Relaxed structures: LiSr3NbO6

In LiSr3NbO6, one Li atom in 4 was replaced by Na or Pt. All runs used one cell of 44 atoms, in which the atoms and the lattice relaxed.

LiSr3NbO6 (R-3c), relaxed in r2SCAN (VASP):
{"group": "R-3c", "cell": {"a": 9.813, "c": 11.175}, "sites": [["Li", "6a", 0, 0, 0.25], ["Nb", "6b", 0, 0, 0], ["O", "36f", 0.0241, 0.1759, 0.3954], ["Sr", "18e", 0, 0.3536, 0.25]]}

LiSr3NbO6 (R-3c), relaxed in PBEsol (Quantum ESPRESSO):
{"group": "R-3c", "cell": {"a": 9.725, "c": 11.104}, "sites": [["Li", "6a", 0, 0, 0.25], ["Nb", "6b", 0, 0, 0], ["O", "36f", 0.0247, 0.1774, 0.3953], ["Sr", "18e", 0, 0.3537, 0.25]]}

Na substituting for Li in LiSr3NbO6 (R-3c), 1 in 4, relaxed in r2SCAN (VASP):
{"group": "R32", "cell": {"a": 9.81, "c": 22.556}, "sites": [["Li", "3b", 0, 0, 0.5], ["Li", "6c", 0, 0, 0.2521], ["Na", "3a", 0, 0, 0], ["Nb", "6c", 0, 0, 0.1277], ["Nb", "6c", 0, 0, 0.3756], ["O", "18f", 0.0225, 0.8451, 0.9243], ["O", "18f", 0.0237, 0.176, 0.1785], ["O", "18f", 0.0253, 0.1768, 0.6767], ["O", "18f", 0.0263, 0.8498, 0.4271], ["Sr", "9d", 0, 0.6458, 0], ["Sr", "9e", 0, 0.6483, 0.5], ["Sr", "18f", 0.0014, 0.354, 0.7501]]}

Na substituting for Li in LiSr3NbO6 (R-3c), 1 in 4, relaxed in PBEsol (Quantum ESPRESSO):
{"group": "R32", "cell": {"a": 9.721, "c": 22.428}, "sites": [["Li", "3b", 0, 0, 0.5], ["Li", "6c", 0, 0, 0.252], ["Na", "3a", 0, 0, 0], ["Nb", "6c", 0, 0, 0.1278], ["Nb", "6c", 0, 0, 0.3755], ["O", "18f", 0.0229, 0.844, 0.9242], ["O", "18f", 0.0242, 0.1774, 0.1787], ["O", "18f", 0.026, 0.1783, 0.6768], ["O", "18f", 0.0271, 0.8491, 0.4271], ["Sr", "9d", 0, 0.6456, 0], ["Sr", "9e", 0, 0.6484, 0.5], ["Sr", "18f", 0.0014, 0.3541, 0.7501]]}

Pt substituting for Li in LiSr3NbO6 (R-3c), 1 in 4, spin-polarized, relaxed in r2SCAN (VASP):
{"group": "C2", "cell": {"a": 16.033, "b": 9.901, "c": 9.45, "beta": 122.58}, "sites": [["Li", "2b", 0, 0.3849, 0.5], ["Li", "4c", 0.2412, 0.3749, 0.2369], ["Nb", "4c", 0.1249, 0.8648, 0.8668], ["Nb", "4c", 0.1256, 0.3729, 0.3762], ["O", "4c", 0.0152, 0.4345, 0.75], ["O", "4c", 0.0159, 0.9338, 0.2684], ["O", "4c", 0.0859, 0.2095, 0.4491], ["O", "4c", 0.0919, 0.6987, 0.9413], ["O", "4c", 0.105, 0.773, 0.6692], ["O", "4c", 0.1061, 0.2793, 0.1738], ["O", "4c", 0.1465, 0.4753, 0.5762], ["O", "4c", 0.1506, 0.9642, 0.0834], ["O", "4c", 0.1658, 0.0371, 0.8054], ["O", "4c", 0.1662, 0.538, 0.3015], ["O", "4c", 0.233, 0.3134, 0.0028], ["O", "4c", 0.2343, 0.811, 0.4923], ["Pt", "2a", 0, 0.9479, 0], ["Sr", "2a", 0, 0.5257, 0], ["Sr", "2b", 0, 0.0264, 0.5], ["Sr", "4c", 0.0727, 0.1992, 0.8968], ["Sr", "4c", 0.0755, 0.6956, 0.3973], ["Sr", "4c", 0.177, 0.0495, 0.3567], ["Sr", "4c", 0.1783, 0.5439, 0.8526], ["Sr", "4c", 0.2487, 0.7246, 0.2463]]}

Pt substituting for Li in LiSr3NbO6 (R-3c), 1 in 4, spin-polarized, relaxed in PBEsol (Quantum ESPRESSO):
{"group": "C2", "cell": {"a": 15.88, "b": 9.815, "c": 9.361, "beta": 122.47}, "sites": [["Li", "2b", 0, 0.3783, 0.5], ["Li", "4c", 0.2438, 0.3722, 0.2379], ["Nb", "4c", 0.1234, 0.8657, 0.8689], ["Nb", "4c", 0.1259, 0.3735, 0.376], ["O", "4c", 0.0159, 0.4352, 0.7512], ["O", "4c", 0.0187, 0.933, 0.2707], ["O", "4c", 0.0854, 0.2096, 0.4507], ["O", "4c", 0.0922, 0.6972, 0.9439], ["O", "4c", 0.1048, 0.7729, 0.6697], ["O", "4c", 0.1056, 0.278, 0.1728], ["O", "4c", 0.1478, 0.4765, 0.5778], ["O", "4c", 0.1505, 0.9648, 0.0868], ["O", "4c", 0.1642, 0.039, 0.8059], ["O", "4c", 0.1663, 0.5393, 0.3012], ["O", "4c", 0.233, 0.3144, 0.0016], ["O", "4c", 0.2337, 0.8098, 0.4928], ["Pt", "2a", 0, 0.9481, 0], ["Sr", "2a", 0, 0.5255, 0], ["Sr", "2b", 0, 0.0254, 0.5], ["Sr", "4c", 0.0727, 0.2011, 0.8967], ["Sr", "4c", 0.0754, 0.6949, 0.3985], ["Sr", "4c", 0.1773, 0.0503, 0.3581], ["Sr", "4c", 0.1785, 0.5448, 0.8532], ["Sr", "4c", 0.2492, 0.7247, 0.2469]]}
